Crystal record: MgNi2Si3 (I4/mmm)

MgNi2Si3 was derived from ScNi2Si3 (I4/mmm) by replacing Sc by Mg.

Method
VASP relaxed the cell in r2SCAN, with PBE PAW potentials (Mg, Si, Ni), a 500 eV cutoff, Gaussian smearing of 0.1 eV. A copy was also relaxed with PBEsol (VASP) and the machine-learned potential PET-OMat-S.

Computing times, on virtual CPUs of a shared Intel Xeon server
Method | k-points | One run
r2SCAN (VASP) | 8×8×8 | 4 min on 4 CPUs
PBEsol (VASP) | 8×8×8 | 2.6 min on 2 CPUs
MS2 (VASP) | 8×8×8 | 7.1 min on 4 CPUs
MS1 (VASP) | 8×8×8 | 4.8 min on 4 CPUs
PET-OMat-S | n/a | under 1 s on 1 CPU
One run is the wall time to compute the 12-atom cell from scratch, at fixed geometry with those k-points, plus any analysis of its bands, orbitals and charges, which differs between methods.

The properties listed below are for a state with no moment on Ni. The density of states is a broadened average over interpolated bands, and can be 20% or more from the value at the Fermi level itself.

Properties
Formation energy (eV/atom): r2SCAN gives −0.300, PBEsol gives −0.376, PET-OMat-S gives −0.316
Volume per atom (Å³): r2SCAN gives 14.18, PBEsol gives 14.09, PET-OMat-S gives 14.34
Bulk modulus (GPa): PET-OMat-S gives 114
Density of states within 0.4 eV of E_F (states/eV per atom): r2SCAN gives 0.46, PBEsol gives 0.49

It has no band gap in r2SCAN, and the states at the Fermi level are mainly Ni d.

Stability
At 0 K, PET-OMat-S finds a vibration that is very soft or unstable.

Structure
data_MgNi2Si3
_symmetry_space_group_name_H-M 'I4/mmm'
_symmetry_Int_Tables_number 139
_cell_length_a 3.822
_cell_length_b 3.822
_cell_length_c 23.289
_cell_angle_alpha 90
_cell_angle_beta 90
_cell_angle_gamma 90
loop_
_atom_site_label
_atom_site_fract_x
_atom_site_fract_y
_atom_site_fract_z
Si1 0 0 0.3037
Si2 0 0.5 0.0508
Mg1 0 0 0.1533
Ni1 0 0.5 0.25
Ni2 0 0 0.3998